Relaxed structures from a DFT study of interstitial Cu in Ga2O3 (C2/m)

They can include metastable forms and reference structures, such as a clean host or a free molecule. Learned potentials proposed many of the starting structures, and made any amorphous part.

A periodic cell (CuGa64O96, charge +2, atomic moments summing to 0.9 μB), relaxed in r2SCAN:
161
Lattice="0 -12.1589 0 10.8679 0 5.6456 -2.7772 -6.0795 11.2817" pbc="T T T"
O -0.31 -7.59 1.393
O -0.293 -4.586 1.391
Ga 0.472 -12.224 1.478
Ga 0.63 -9.121 1.589
Ga 0.718 -6.09 1.671
Ga 0.714 -3.084 1.675
O 3.567 -7.583 2.198
O 3.54 -4.532 2.209
O 3.562 -1.434 2.215
O 3.845 -10.552 2.299
Cu 2.231 -11.05 2.883
O 0.891 -12.174 3.368
O 1.187 -9.324 3.376
O 1.194 -6.12 3.446
O 1.178 -3.05 3.446
Ga 4.035 -7.557 3.968
Ga 4.029 -4.545 3.981
Ga 4.052 -1.521 3.989
Ga 4.323 -10.594 4.212
O 5.112 -12.206 4.298
O 5.122 -9.002 4.313
O 5.034 -6.054 4.263
O 5.036 -3.034 4.26
Ga 0.767 -13.735 4.628
Ga 7.01 -12.18 4.59
Ga 7.019 -9.065 4.589
Ga 0.815 -7.602 4.621
Ga 6.949 -6.057 4.597
Ga 0.819 -4.582 4.604
Ga 6.947 -3.053 4.594
Ga 0.569 -10.637 4.782
O 2.67 -13.645 5.25
O 2.727 -10.684 5.224
O 8.847 -12.166 5.29
O 8.848 -9.103 5.29
O 2.685 -7.65 5.262
O 8.84 -6.069 5.301
O 2.694 -4.564 5.292
O 8.823 -3.06 5.296
O 0.615 -12.157 5.991
O 6.755 -10.637 5.988
O 0.625 -9.124 5.993
O 6.786 -7.574 5.995
O 0.65 -6.098 6.005
O 6.766 -4.564 5.995
O 0.643 -3.044 6.007
O 6.765 -1.538 5.993
Ga 2.548 -12.168 6.673
Ga 8.595 -10.635 6.683
Ga 2.551 -9.12 6.69
Ga 8.648 -7.578 6.691
Ga 2.532 -6.077 6.697
Ga 8.657 -4.575 6.697
Ga 2.527 -3.051 6.695
Ga 8.598 -1.573 6.695
O -1.684 -13.685 7.029
O 4.449 -12.155 7.008
O -1.673 -10.631 7.001
O 10.491 -10.629 6.964
O 4.451 -9.14 7.001
O -1.677 -7.577 7.022
O 4.431 -6.095 7.009
O -1.676 -4.557 7.036
O 4.429 -3.044 7.004
O 10.498 -1.631 6.988
Ga -0.685 -15.197 7.33
Ga 5.433 -13.687 7.308
Ga -0.716 -12.163 7.34
Ga 5.462 -10.649 7.345
Ga -0.717 -9.102 7.338
Ga 5.447 -7.609 7.296
Ga -0.673 -6.066 7.333
Ga 5.431 -4.568 7.298
O 2.164 -13.675 7.825
O 8.296 -12.182 7.828
O 2.16 -10.643 7.811
O 8.259 -9.107 7.829
O 2.16 -7.609 7.833
O 8.301 -6.085 7.865
O 2.152 -4.565 7.855
O 8.268 -3.077 7.864
O -0.195 -15.19 9.102
O 5.915 -13.672 9.078
O -0.191 -12.145 9.088
O 5.943 -10.64 9.104
O -0.193 -9.113 9.088
O 5.906 -7.611 9.075
O -0.202 -6.07 9.117
O 5.901 -4.562 9.071
Ga 2.659 -13.673 9.596
Ga 8.712 -12.199 9.61
Ga 2.627 -10.643 9.6
Ga 8.691 -9.104 9.602
Ga 2.662 -7.605 9.6
Ga 8.8 -6.101 9.628
Ga 2.664 -4.559 9.618
Ga 8.768 -3.075 9.626
O 3.646 -15.193 9.898
O 9.747 -13.698 9.914
O 3.641 -12.15 9.887
O 9.653 -10.64 9.898
O 3.636 -9.131 9.891
O 9.801 -7.646 9.881
O 3.643 -6.085 9.909
O 9.791 -4.58 9.921
Ga 5.561 -15.198 10.232
Ga -0.563 -13.662 10.24
Ga -0.57 -10.632 10.248
Ga -0.568 -7.605 10.235
Ga 5.566 -6.081 10.227
Ga -0.571 -16.701 10.255
Ga 5.544 -12.159 10.255
Ga 5.539 -9.118 10.253
O 7.446 -15.203 10.937
O 1.326 -13.665 10.917
O 1.311 -10.62 10.929
O 1.321 -7.583 10.924
O 7.459 -6.089 10.927
O 1.336 -16.716 10.962
O 7.429 -12.164 10.951
O 7.425 -9.105 10.952
O 5.391 -13.671 11.63
O -0.732 -12.157 11.642
O 5.376 -10.629 11.648
O -0.733 -9.085 11.649
O 5.39 -7.595 11.628
O 5.402 -4.557 11.623
O -0.713 -15.217 11.676
O -0.741 -6.014 11.727
Ga 1.263 -6.096 12.246
Ga 1.223 -15.123 12.286
Ga 7.27 -13.674 12.336
Ga 1.151 -12.126 12.327
Ga 7.264 -10.632 12.343
Ga 1.143 -9.099 12.339
Ga 7.274 -7.591 12.33
Ga 7.285 -4.552 12.319
O 3.104 -15.168 12.649
O 3.049 -12.141 12.655
O 3.042 -9.087 12.665
O 3.111 -6.064 12.667
Ga 4.035 -10.616 12.946
Ga 4.098 -16.691 12.95
Ga 4.08 -13.64 12.951
Ga 4.089 -7.596 12.956
O 6.912 -15.196 13.49
O 6.937 -12.151 13.501
O 6.939 -9.106 13.502
O 6.902 -6.067 13.477
O 4.516 -16.701 14.735
O 4.574 -13.634 14.714
O 4.529 -10.63 14.711
O 4.569 -7.615 14.722
Ga 7.386 -6.062 15.238
Ga 7.403 -15.184 15.255
Ga 7.396 -12.143 15.278
Ga 7.389 -9.101 15.283
O 8.394 -16.71 15.56
O 8.4 -13.668 15.573
O 8.4 -10.62 15.561
O 8.395 -7.573 15.576

A periodic cell (CuGa32O48, charge +1), relaxed in r2SCAN:
81
Lattice="7.5168 1.5199 -5.6385 -6.1282 7.5993 -0.0024 4.7396 7.5993 5.6432" pbc="T T T"
O 3.385 6.066 -5.294
Ga 5.257 2.998 -4.603
Ga 5.24 6.062 -4.602
O 7.158 2.969 -4.302
O 1.073 7.566 -4.261
Ga 8.086 4.508 -4.066
Ga 2.073 9.084 -3.98
Ga 2.084 6.061 -3.946
O 4.899 4.527 -3.459
O 4.9 7.598 -3.454
O 4.91 1.483 -3.442
O 2.552 3.039 -2.201
O 2.572 6.067 -2.183
O 8.516 7.545 -2.226
O 2.543 9.109 -2.208
O 2.366 12.157 -2.229
Ga 5.362 4.513 -1.69
Ga -0.735 6.062 -1.682
Ga 5.371 7.6 -1.687
Ga -0.726 9.081 -1.676
Ga 5.394 10.622 -1.664
Ga 5.609 13.677 -1.49
O 0.279 4.553 -1.388
O 6.308 6.055 -1.386
O 0.279 7.568 -1.377
O 6.388 9.103 -1.383
O 0.256 10.61 -1.399
O 6.455 12.09 -1.333
Ga 2.188 1.521 -1.045
Ga 2.182 4.548 -1.036
Ga 2.183 7.588 -1.045
Ga 8.293 9.106 -1.045
Ga 2.155 10.607 -1.037
Ga 8.125 6.062 -0.886
O -2.057 6.072 -0.359
O 4.066 7.605 -0.354
O -2.056 9.113 -0.361
O 10.181 9.069 -0.377
O 4.048 10.655 -0.371
O 4.081 13.663 -0.358
O 4.066 4.537 -0.344
O 2.025 9.094 0.342
O 8.14 10.604 0.349
O 2.017 3.041 0.378
O 2.023 6.052 0.383
O -4.11 7.612 0.356
O 8.134 7.592 0.352
O 1.99 12.144 0.361
Ga 3.975 6.111 0.996
Ga -2.253 7.606 1.047
Ga 3.904 9.116 1.045
Ga -2.157 10.597 1.002
Ga 3.897 12.144 1.045
Ga 3.909 15.18 1.045
O -0.382 4.536 1.312
O 5.875 6.112 1.326
O -0.265 10.599 1.336
O -0.349 7.618 1.355
O 5.807 9.132 1.377
O 5.807 12.159 1.377
Ga 0.579 6.074 1.581
Ga 6.823 7.633 1.689
Ga 0.715 9.092 1.663
Ga 6.812 10.645 1.667
Ga 0.646 12.15 1.686
O 3.915 4.567 2.223
O 3.561 7.578 2.199
O -2.592 9.14 2.204
O 3.521 10.63 2.195
O 3.516 13.661 2.193
Cu 2.192 4.488 2.849
O 1.186 9.077 3.43
O 1.123 12.15 3.45
O 1.189 15.214 3.442
Ga 4.012 7.616 3.976
Ga 4.013 10.638 3.962
O 5.02 9.128 4.265
O -1.061 13.741 4.311
Ga 0.837 10.6 4.589
Ga 0.837 13.697 4.595
O 2.683 10.612 5.276

A periodic cell (CuGa64O96, charge +2, atomic moments summing to 0.9 μB), relaxed in r2SCAN:
161
Lattice="0 -12.1589 0 10.8679 0 5.6456 -2.7772 -6.0795 11.2817" pbc="T T T"
O -0.298 -7.575 1.394
O -0.32 -4.575 1.392
Ga 0.483 -12.098 1.487
Ga 0.62 -3.046 1.581
Ga 0.708 -9.08 1.676
Ga 0.714 -6.071 1.673
O 3.563 -10.706 2.215
O 3.539 -7.617 2.215
O 3.562 -4.563 2.202
O 3.843 -1.597 2.3
Cu 2.207 -1.182 2.897
O 0.901 -12.16 3.373
O 1.174 -9.116 3.449
O 1.188 -6.043 3.448
O 1.17 -2.855 3.378
Ga 4.044 -10.628 3.99
Ga 4.026 -7.605 3.987
Ga 4.031 -4.592 3.972
Ga 4.318 -1.553 4.22
O 5.105 -12.102 4.302
O 5.031 -9.116 4.266
O 5.031 -6.096 4.267
O 5.116 -3.146 4.316
Ga 7.005 -12.132 4.592
Ga 0.769 -10.589 4.633
Ga 6.941 -9.101 4.599
Ga 0.814 -7.582 4.604
Ga 6.946 -6.096 4.602
Ga 0.809 -4.567 4.627
Ga 7.015 -3.087 4.592
Ga 0.562 -13.682 4.802
O 2.719 -13.642 5.235
O 8.843 -12.148 5.293
O 2.667 -10.675 5.254
O 8.82 -9.096 5.297
O 2.689 -7.593 5.296
O 8.836 -6.087 5.304
O 2.68 -4.51 5.267
O 8.845 -3.05 5.292
O 0.608 -12.158 6
O 6.762 -10.621 5.998
O 0.639 -9.114 6.008
O 6.763 -7.593 5.999
O 0.644 -6.063 6.007
O 6.779 -4.581 6
O 0.618 -3.038 6.001
O 6.75 -1.519 5.991
Ga 2.542 -12.151 6.683
Ga 8.598 -10.588 6.696
Ga 2.523 -9.108 6.699
Ga 8.652 -7.585 6.699
Ga 2.527 -6.082 6.701
Ga 8.639 -4.58 6.695
Ga 2.545 -3.042 6.697
Ga 8.594 -1.522 6.684
O -1.677 -13.681 7.006
O 4.445 -12.164 7.01
O -1.687 -10.627 7.032
O 10.498 -10.535 6.993
O 4.425 -9.115 7.008
O -1.68 -7.594 7.037
O 4.427 -6.064 7.013
O -1.683 -4.575 7.023
O 4.446 -3.019 7.005
O 10.491 -1.53 6.968
Ga -0.724 -15.211 7.347
Ga 5.458 -13.67 7.348
Ga -0.723 -12.149 7.348
Ga 5.429 -10.631 7.31
Ga -0.691 -9.112 7.33
Ga 5.427 -7.59 7.302
Ga -0.68 -6.083 7.335
Ga 5.441 -4.55 7.302
O 2.158 -13.677 7.819
O 8.289 -12.136 7.831
O 2.162 -10.643 7.831
O 2.158 -4.553 7.839
O 8.257 -3.05 7.831
O 8.266 -9.085 7.866
O 2.15 -7.595 7.859
O 8.294 -6.076 7.868
O -0.199 -15.204 9.096
O 5.939 -13.678 9.106
O -0.195 -12.169 9.095
O 5.911 -10.646 9.081
O -0.199 -9.124 9.102
O 5.899 -7.598 9.075
O -0.207 -6.085 9.117
O 5.904 -4.548 9.079
Ga 2.623 -13.682 9.607
Ga 8.712 -12.122 9.611
Ga 2.658 -10.649 9.602
Ga 8.767 -9.088 9.628
Ga 2.661 -7.604 9.623
Ga 8.795 -6.059 9.631
Ga 2.659 -4.559 9.608
Ga 8.688 -3.057 9.604
O 3.634 -15.191 9.896
O 9.652 -13.681 9.903
O 3.638 -12.173 9.892
O 9.749 -10.623 9.913
O 3.643 -9.127 9.902
O 9.786 -7.581 9.922
O 3.642 -6.078 9.912
O 9.797 -4.515 9.883
Ga -0.575 -16.716 10.245
Ga -0.566 -10.652 10.243
Ga 5.558 -9.12 10.234
Ga 5.563 -6.078 10.231
Ga 5.536 -15.199 10.257
Ga -0.573 -13.685 10.255
Ga 5.542 -12.159 10.257
Ga -0.572 -7.614 10.253
O 1.317 -16.73 10.928
O 1.309 -13.693 10.937
O 1.323 -10.651 10.921
O 7.443 -9.114 10.939
O 7.456 -6.069 10.93
O 7.421 -15.21 10.953
O 7.427 -12.152 10.951
O 1.332 -7.6 10.966
O -0.735 -12.156 11.646
O 5.39 -10.645 11.633
O 5.4 -7.598 11.627
O 5.385 -4.56 11.633
O -0.738 -15.224 11.653
O 5.373 -13.683 11.651
O -0.717 -9.095 11.679
O -0.742 -6.13 11.719
Ga 1.141 -15.208 12.344
Ga 7.262 -13.678 12.344
Ga 1.148 -12.183 12.335
Ga 7.268 -10.637 12.337
Ga 1.226 -9.189 12.283
Ga 7.281 -7.599 12.322
Ga 1.253 -6.052 12.255
Ga 7.268 -4.561 12.335
O 3.04 -15.22 12.668
O 3.047 -12.169 12.661
O 3.104 -9.146 12.653
O 3.105 -6.087 12.669
Ga 4.083 -16.712 12.96
Ga 4.034 -13.693 12.95
Ga 4.081 -10.673 12.956
Ga 4.094 -7.62 12.951
O 6.934 -15.204 13.503
O 6.934 -12.158 13.503
O 6.908 -9.114 13.491
O 6.898 -6.085 13.482
O 4.563 -16.696 14.725
O 4.526 -13.681 14.716
O 4.573 -10.677 14.719
O 4.512 -7.609 14.737
Ga 7.384 -6.09 15.243
Ga 7.384 -15.206 15.283
Ga 7.392 -12.166 15.28
Ga 7.398 -9.126 15.257
O 8.389 -16.735 15.574
O 8.397 -13.688 15.563
O 8.397 -10.642 15.576
O 8.391 -7.602 15.563

A periodic cell (CuGa32O48, charge +2, atomic moments summing to 0.9 μB), relaxed in r2SCAN:
81
Lattice="7.5168 1.5199 -5.6385 -6.1282 7.5993 -0.0024 4.7396 7.5993 5.6432" pbc="T T T"
O 3.419 6.116 -5.303
Ga 5.245 3.021 -4.607
Ga 5.246 6.123 -4.611
O 7.136 2.994 -4.321
O 1.074 7.584 -4.276
Ga 2.091 6.077 -3.989
Ga 2.048 9.105 -4.016
O 4.887 1.504 -3.452
O 4.947 4.575 -3.469
O 4.907 7.641 -3.444
Cu 3.765 11.42 -2.832
O 8.378 4.589 -2.294
O 2.588 3.053 -2.155
O 2.579 6.104 -2.215
O 8.74 7.573 -2.215
O 2.57 9.246 -2.243
Ga 5.406 4.572 -1.7
Ga -0.685 6.07 -1.675
Ga 5.395 7.588 -1.685
Ga -0.756 9.082 -1.699
Ga 5.717 10.606 -1.457
O 0.305 4.541 -1.369
O 6.39 6.084 -1.367
O 0.312 7.607 -1.409
O 0.196 10.617 -1.374
O 6.509 9.015 -1.341
O 6.508 12.219 -1.335
Ga 2.212 7.618 -1.066
Ga 2.189 1.523 -1.027
Ga 2.208 4.591 -1.049
Ga 8.287 6.128 -1.021
Ga 8.401 9.09 -1.048
Ga 2.033 10.616 -0.942
O 4.108 10.705 -0.479
O 4.091 4.578 -0.356
O -2.037 6.118 -0.379
O 4.078 7.629 -0.368
O 10.226 9.1 -0.355
O 4.08 13.649 -0.397
O -2.037 9.131 -0.329
O 2.052 6.066 0.35
O 2.041 9.12 0.337
O 8.142 10.642 0.344
O 2.04 12.165 0.307
O -4.08 7.647 0.38
O 8.166 7.577 0.363
O 2.022 2.988 0.462
Ga -2.029 10.68 0.915
Ga 3.919 6.079 1.049
Ga -2.16 7.569 1.005
Ga 3.926 9.104 1.03
Ga 3.942 12.169 1.011
Ga 3.909 15.184 1.051
O -0.38 4.678 1.322
O -0.261 7.612 1.347
O -0.195 10.679 1.349
Ga 0.412 3.087 1.437
O 5.818 6.088 1.391
O 5.827 9.153 1.352
O 5.842 12.147 1.375
Ga 0.731 6.106 1.666
Ga 6.817 7.624 1.661
Ga 0.724 9.125 1.681
Ga 6.857 10.645 1.711
Ga 0.758 12.213 1.676
O 3.543 10.639 2.138
O 3.56 4.446 2.228
O 3.551 7.592 2.196
O 3.57 13.658 2.193
O -2.247 9.11 2.274
O 1.239 12.193 3.434
O 1.173 15.235 3.432
O 1.18 9.12 3.45
Ga 4.015 10.649 3.914
Ga 4.038 7.619 3.97
Ga -2.046 12.19 4.001
O 5.028 9.147 4.252
O -1.073 13.712 4.255
Ga 0.882 10.676 4.589
Ga 0.832 13.71 4.573
O 2.727 10.651 5.278

A periodic cell (CuGa64O96, charge +2, atomic moments summing to 0.9 μB), relaxed in r2SCAN:
161
Lattice="0 -12.1589 0 10.8679 0 5.6456 -2.7772 -6.0795 11.2817" pbc="T T T"
O -0.293 -4.538 1.387
O -0.3 -1.52 1.388
Ga 0.413 -9.068 1.455
Ga 0.672 -12.16 1.637
Ga 0.713 -6.04 1.676
Ga 0.713 -3.029 1.664
O 3.559 -7.733 2.232
O 3.542 -4.597 2.205
O 3.56 -1.536 2.196
O 3.87 -10.691 2.287
Cu 2.375 -9.864 2.82
O 1.178 -12.031 3.414
O 0.868 -9.064 3.357
O 1.176 -6.065 3.446
O 1.195 -3.005 3.438
Ga 4.068 -7.599 4.009
Ga 4.024 -4.572 3.979
Ga 4.023 -1.561 3.967
Ga 4.323 -10.693 4.188
O 5.12 -12.281 4.309
O 5.117 -9.08 4.309
O 5.039 -6.08 4.255
O 5.031 -3.063 4.257
Ga 0.819 -13.656 4.586
Ga 7.018 -12.216 4.592
Ga 7.014 -9.103 4.597
Ga 0.75 -7.529 4.633
Ga 6.949 -6.061 4.596
Ga 0.812 -4.528 4.599
Ga 6.949 -3.058 4.598
Ga 0.64 -10.652 4.715
O 2.709 -10.552 5.155
O 2.669 -7.62 5.246
O 2.69 -13.635 5.273
O 8.845 -12.174 5.293
O 8.852 -9.116 5.296
O 8.821 -6.057 5.291
O 2.691 -4.555 5.288
O 8.842 -3.048 5.298
O 0.64 -12.14 6
O 6.754 -10.645 5.994
O 0.62 -9.12 5.974
O 6.761 -7.586 5.997
O 0.637 -6.067 6.006
O 6.764 -4.554 5.992
O 0.647 -3.017 6
O 6.785 -1.545 5.998
Ga 2.532 -12.176 6.696
Ga 8.592 -10.658 6.694
Ga 2.538 -9.098 6.662
Ga 8.588 -7.545 6.697
Ga 2.524 -6.064 6.69
Ga 8.657 -4.543 6.692
Ga 2.528 -3.039 6.685
Ga 8.657 -1.54 6.694
O -1.676 -13.69 7.034
O 4.436 -12.135 6.988
O 10.489 -10.681 6.982
O -1.682 -10.64 7.014
O 4.44 -9.12 7.001
O -1.684 -7.589 7.028
O 10.486 -7.48 6.979
O 4.427 -6.073 7.001
O -1.677 -4.548 7.041
O 4.427 -3.025 7.009
Ga -0.667 -15.199 7.334
Ga 5.439 -13.666 7.292
Ga -0.71 -12.162 7.324
Ga 5.448 -10.627 7.339
Ga -0.708 -9.113 7.319
Ga 5.426 -7.59 7.309
Ga -0.694 -6.071 7.329
Ga 5.431 -4.548 7.297
O 2.154 -13.68 7.842
O 8.257 -12.179 7.841
O 2.176 -10.634 7.794
O 8.312 -9.102 7.834
O 2.161 -7.598 7.824
O 2.149 -4.551 7.848
O 8.255 -6.039 7.86
O 8.303 -3.037 7.862
O -0.215 -15.206 9.131
O 5.897 -13.669 9.07
O -0.193 -12.16 9.083
O 5.934 -10.636 9.097
O -0.188 -9.13 9.076
O 5.913 -7.606 9.078
O -0.2 -6.083 9.101
O 5.899 -4.559 9.071
Ga 2.672 -13.677 9.6
Ga 8.72 -12.171 9.608
Ga 2.629 -10.641 9.591
Ga 8.725 -9.091 9.619
Ga 2.654 -7.61 9.596
Ga 8.754 -6.044 9.621
Ga 2.67 -4.568 9.605
Ga 8.796 -3.021 9.627
O 3.643 -15.2 9.912
O 9.792 -13.646 9.9
O 3.638 -12.149 9.892
O 9.683 -10.637 9.911
O 3.638 -9.132 9.885
O 9.733 -7.574 9.916
O 3.644 -6.092 9.898
O 9.783 -4.545 9.917
Ga 5.566 -15.198 10.228
Ga -0.572 -13.664 10.229
Ga 5.548 -12.159 10.247
Ga -0.567 -10.642 10.239
Ga -0.563 -7.617 10.235
Ga 5.558 -6.081 10.233
Ga -0.576 -16.741 10.263
Ga 5.543 -9.119 10.252
O 7.455 -15.192 10.925
O 1.322 -13.699 10.925
O 7.433 -12.166 10.946
O 1.314 -10.664 10.924
O 7.426 -9.116 10.948
O 1.324 -7.613 10.919
O 7.44 -6.074 10.941
O 1.342 -16.719 10.951
O 5.397 -13.673 11.625
O 5.373 -10.648 11.646
O -0.731 -9.126 11.636
O 5.388 -7.606 11.631
O 5.402 -4.565 11.624
O -0.729 -12.205 11.653
O -0.708 -6.059 11.679
O -0.749 -15.286 11.77
Ga 1.326 -15.187 12.207
Ga 7.282 -13.68 12.325
Ga 1.141 -12.184 12.339
Ga 7.262 -10.641 12.344
Ga 1.148 -9.153 12.326
Ga 7.27 -7.599 12.339
Ga 1.209 -6.15 12.293
Ga 7.285 -4.561 12.32
O 3.148 -15.201 12.659
O 3.036 -12.195 12.672
O 3.045 -9.136 12.653
O 3.094 -6.106 12.655
Ga 4.032 -10.66 12.944
Ga 4.073 -7.636 12.95
Ga 4.104 -16.749 12.953
Ga 4.111 -13.668 12.963
O 6.894 -15.203 13.475
O 6.931 -12.171 13.501
O 6.93 -9.122 13.501
O 6.916 -6.074 13.494
O 4.517 -16.738 14.739
O 4.572 -13.661 14.731
O 4.527 -10.644 14.709
O 4.573 -7.641 14.711
Ga 7.38 -15.213 15.233
Ga 7.389 -12.173 15.279
Ga 7.398 -9.133 15.275
Ga 7.403 -6.091 15.263
O 8.389 -16.72 15.571
O 8.392 -13.705 15.582
O 8.402 -10.656 15.562
O 8.402 -7.608 15.57

A periodic cell (CuGa32O48, charge +1), relaxed in r2SCAN:
81
Lattice="7.5168 1.5199 -5.6385 -6.1282 7.5993 -0.0024 4.7396 7.5993 5.6432" pbc="T T T"
O 3.44 6.116 -5.272
Ga 5.263 3.062 -4.584
Ga 5.317 6.093 -4.583
O 7.16 3.074 -4.302
O 1.036 7.513 -4.309
Ga 1.897 9.084 -4.156
Ga 8.2 4.56 -3.968
Ga 2.109 6.05 -3.971
O 4.96 1.516 -3.44
O 4.913 4.587 -3.432
O 4.993 7.646 -3.438
Cu 3.752 9.892 -2.807
O 2.591 3.038 -2.169
O 2.558 6.078 -2.193
O 8.73 7.59 -2.183
O 2.247 9.082 -2.24
O 2.519 12.129 -2.183
Ga 5.391 4.591 -1.669
Ga -0.703 6.051 -1.674
Ga 5.442 7.615 -1.651
Ga -0.709 9.11 -1.672
Ga 5.619 10.692 -1.466
O 0.306 4.546 -1.363
O 6.418 6.088 -1.367
O 0.257 7.578 -1.351
O 0.222 10.66 -1.354
O 6.482 9.102 -1.315
O 6.481 12.261 -1.314
Ga 2.205 1.52 -1.028
Ga 2.202 4.555 -1.03
Ga 8.327 6.084 -1.034
Ga 2.153 7.559 -1.005
Ga 8.38 9.114 -1.032
Ga 2.079 10.685 -0.931
O -2.025 6.081 -0.356
O 4.069 7.638 -0.38
O 4.076 13.657 -0.35
O 4.079 4.579 -0.344
O -2.025 9.113 -0.331
O 10.23 9.123 -0.342
O 4.104 10.646 -0.334
O 2.023 9.14 0.348
O 2.054 3.017 0.399
O 2.044 6.074 0.362
O -4.106 7.606 0.35
O 8.157 7.592 0.367
O 8.153 10.649 0.369
O 2.025 12.173 0.373
Ga 3.921 6.096 1.049
Ga -2.083 7.57 0.95
Ga 3.923 9.133 1.048
Ga -2.16 10.693 1.02
Ga 3.928 12.16 1.07
Ga 3.876 15.171 1.056
O -0.292 4.568 1.386
O 5.818 6.108 1.382
O -0.226 7.595 1.372
O 5.827 9.134 1.395
O -0.264 10.673 1.369
O 5.836 12.14 1.4
Ga 0.737 6.064 1.689
Ga 6.824 7.619 1.678
Ga 0.708 9.144 1.689
Ga 6.845 10.634 1.708
Ga 0.699 12.201 1.69
O 3.565 4.574 2.213
O 3.535 7.613 2.189
O 3.548 10.638 2.218
O 3.532 13.659 2.215
O -2.256 9.171 2.258
O 1.207 12.195 3.445
O 1.192 15.213 3.442
O 1.168 9.138 3.46
Ga 4.02 7.616 3.957
Ga 4.043 10.632 3.987
Ga -2.11 12.203 3.987
O 5.04 9.115 4.27
O -1.095 13.711 4.259
Ga 0.865 10.683 4.605
Ga 0.812 13.692 4.593
O 2.709 10.658 5.297

A periodic cell (CuGa32O48, charge +3, net moment 2 μB), relaxed in HSE06:
81
Lattice="7.5168 1.5199 -5.6385 -6.1282 7.5993 -0.0024 4.7396 7.5993 5.6432" pbc="T T T"
Ga 5.406 3.033 -4.606
Ga 5.303 6.054 -4.488
O 7.298 2.963 -4.218
O 1.132 7.438 -4.237
Ga 8.259 4.518 -3.967
Ga 2.164 9.026 -3.94
O 5.002 1.505 -3.435
O 5.008 4.509 -3.442
O 4.978 7.587 -3.386
Cu 0.96 6.064 -2.897
O 2.558 3.049 -2.171
O 8.763 7.553 -2.165
O 2.564 9.053 -2.167
O 2.645 12.175 -2.187
O 2.615 6.069 -2.104
Ga 5.478 4.51 -1.679
Ga -0.639 9.08 -1.677
Ga 5.471 7.606 -1.636
Ga 5.493 10.659 -1.628
O 0.345 4.673 -1.499
Ga -0.951 6.04 -1.515
O 0.319 7.444 -1.508
O 6.42 6.057 -1.38
O 6.472 9.129 -1.374
O 0.347 10.592 -1.36
O 6.356 12.308 -1.301
Ga 8.363 9.126 -1.05
Ga 2.253 10.606 -1.073
Ga 2.243 1.492 -1.037
Ga 8.262 6.06 -1.023
Ga 2.322 4.534 -0.948
Ga 2.306 7.59 -0.931
O 4.176 4.528 -0.365
O -1.978 9.06 -0.369
O 4.175 7.608 -0.304
O 10.255 9.09 -0.338
O 4.132 10.637 -0.343
O 4.221 13.66 -0.279
O -2.106 6.059 -0.216
Ga 6.412 13.617 0.237
O 8.226 13.617 0.206
O 2.065 3 0.337
O 8.229 10.668 0.331
O 2.082 6.086 0.402
O -4.086 7.549 0.357
O 8.177 7.55 0.374
O 2.092 9.097 0.376
O 2.059 12.172 0.351
Ga 3.991 6.096 1.013
Ga -2.133 10.571 0.973
Ga 3.863 12.065 1.031
Ga 3.862 15.247 1.029
Ga -2.19 7.587 1.132
Ga 4.005 9.102 1.096
O -0.252 7.56 1.342
O -0.252 4.523 1.355
O 5.861 6.078 1.415
O 5.92 9.19 1.39
O -0.263 10.619 1.409
O 5.872 12.256 1.427
Ga 0.724 9.088 1.642
Ga 0.703 12.149 1.643
Ga 0.734 6.04 1.693
Ga 6.819 7.623 1.673
Ga 6.965 10.699 1.688
O 3.51 4.529 2.02
O 3.672 7.571 2.243
O -2.498 9.129 2.234
O 3.634 10.621 2.228
O 3.73 13.656 2.252
O 1.186 9.11 3.419
O 1.308 12.184 3.373
O 1.205 15.157 3.439
Ga -2.412 12.124 3.731
Ga 4.086 7.557 4.015
Ga 4.169 10.618 3.976
O 5.088 9.069 4.281
O -1.167 13.5 4.354
Ga 1.034 10.639 4.513
Ga 0.851 13.663 4.558
O 2.837 10.632 5.273

A periodic cell (CuGa32O48, charge +2, net moment 1 μB), relaxed in HSE06:
81
Lattice="7.5168 1.5199 -5.6385 -6.1282 7.5993 -0.0024 4.7396 7.5993 5.6432" pbc="T T T"
O 3.439 6.141 -5.287
Ga 5.241 3.058 -4.623
Ga 5.29 6.126 -4.6
O 7.128 3.055 -4.35
O 1.006 7.483 -4.339
Ga 1.827 9.052 -4.187
Ga 2.094 6.037 -4.005
O 4.938 1.505 -3.477
O 4.905 4.599 -3.478
O 4.968 7.699 -3.426
Cu 3.62 10.234 -2.772
O 2.271 9.124 -2.307
O 2.55 11.954 -2.298
O 2.583 3.045 -2.178
O 2.53 6.082 -2.229
O 8.723 7.552 -2.216
Ga 5.348 4.587 -1.713
Ga -0.714 6.059 -1.705
Ga 5.474 7.592 -1.662
Ga -0.771 9.09 -1.704
O 0.28 4.55 -1.392
O 6.442 6.045 -1.433
O 0.249 7.592 -1.397
O 6.512 9.073 -1.353
O 0.155 10.645 -1.408
Ga 5.739 10.689 -1.436
O 6.518 12.284 -1.338
Ga 2.18 4.569 -1.055
Ga 8.334 6.064 -1.06
Ga 2.154 7.558 -1.053
Ga 8.398 9.094 -1.059
Ga 2.177 1.541 -1.023
Ga 1.941 10.652 -0.893
O 4.129 10.592 -0.466
O 4.071 4.595 -0.366
O -2.038 6.109 -0.372
O 4.073 7.63 -0.426
O 10.228 9.108 -0.384
O 4.067 13.614 -0.411
O -2.044 9.118 -0.322
O 2.034 6.083 0.335
O 8.156 7.567 0.345
O 2.018 9.131 0.311
O 8.145 10.646 0.344
O 2.018 12.155 0.318
O 2.041 3.035 0.392
O -4.113 7.675 0.448
Ga 3.929 6.102 1.026
Ga -2.086 7.582 0.957
Ga 3.953 9.12 0.991
Ga -2.14 10.713 0.997
Ga 3.942 12.145 1.014
Ga 3.857 15.157 1.028
O -0.236 10.672 1.332
O 5.843 12.12 1.349
O -0.324 4.6 1.378
O 5.84 6.112 1.351
O -0.234 7.608 1.367
O 5.851 9.126 1.362
Ga 0.595 3.054 1.566
Ga 0.73 6.08 1.659
Ga 6.838 7.617 1.679
Ga 0.717 9.14 1.677
Ga 6.853 10.625 1.699
Ga 0.701 12.209 1.675
O 3.558 10.63 2.14
O 3.606 4.58 2.19
O 3.552 7.624 2.152
O 3.535 13.636 2.174
O -2.28 9.202 2.294
O 1.162 9.134 3.44
O 1.21 12.208 3.422
O 1.171 15.229 3.462
Ga 4.026 7.63 3.921
Ga 4.022 10.644 3.923
Ga -2.083 12.212 3.964
O 5.021 9.138 4.235
O -1.095 13.73 4.257
Ga 0.888 10.691 4.581
Ga 0.81 13.7 4.582
O 2.709 10.672 5.257
